Relaxed structures: PdPt3Si4

A uniaxial stress strained PdPt3Si4 along [010]. Positive strain is tensile. Indices refer to the conventional cell of the ordered crystal (Amm2). On the tetragonal axes of the simpler crystal in which Pt and Pd aren't told apart, [010] is of the type <100>. The atoms and the rest of the lattice relaxed, so that the only stress is the imposed one.

PdPt3Si4 (Amm2), -1% uniaxial strain along [010], relaxed in PBEsol (VASP):
{"group": "Amm2", "cell": {"a": 3.431, "b": 6.692, "c": 9.914}, "sites": [["Pd", "2b", 0.5, 0, 0.5853], ["Pt", "2b", 0.5, 0, 0.0879], ["Pt", "4d", 0, 0.2484, 0.4132], ["Si", "2b", 0.5, 0, 0.3329], ["Si", "2b", 0.5, 0, 0.8315], ["Si", "4d", 0, 0.2486, 0.168]]}

PdPt3Si4 (Amm2), +1% uniaxial strain along [010], relaxed in PBEsol (VASP):
{"group": "Amm2", "cell": {"a": 3.386, "b": 6.827, "c": 9.887}, "sites": [["Pd", "2b", 0.5, 0, 0.5852], ["Pt", "2b", 0.5, 0, 0.0877], ["Pt", "4d", 0, 0.2484, 0.4134], ["Si", "2b", 0.5, 0, 0.3331], ["Si", "2b", 0.5, 0, 0.8316], ["Si", "4d", 0, 0.2483, 0.1679]]}

PdPt3Si4 (Amm2), +2% uniaxial strain along [010], relaxed in PBEsol (VASP):
{"group": "Amm2", "cell": {"a": 3.365, "b": 6.895, "c": 9.875}, "sites": [["Pd", "2b", 0.5, 0, 0.5851], ["Pt", "2b", 0.5, 0, 0.0876], ["Pt", "4d", 0, 0.2484, 0.4135], ["Si", "2b", 0.5, 0, 0.3332], ["Si", "2b", 0.5, 0, 0.8316], ["Si", "4d", 0, 0.2482, 0.1678]]}

PdPt3Si4 (Amm2), +2% uniaxial strain along [010], other dimensions held, relaxed in PBEsol (VASP):
{"group": "Amm2", "cell": {"a": 3.407, "b": 6.895, "c": 9.902}, "sites": [["Pd", "2b", 0.5, 0, 0.5855], ["Pt", "2b", 0.5, 0, 0.0879], ["Pt", "4d", 0, 0.2482, 0.4131], ["Si", "2b", 0.5, 0, 0.3337], ["Si", "2b", 0.5, 0, 0.8321], ["Si", "4d", 0, 0.2478, 0.1674]]}
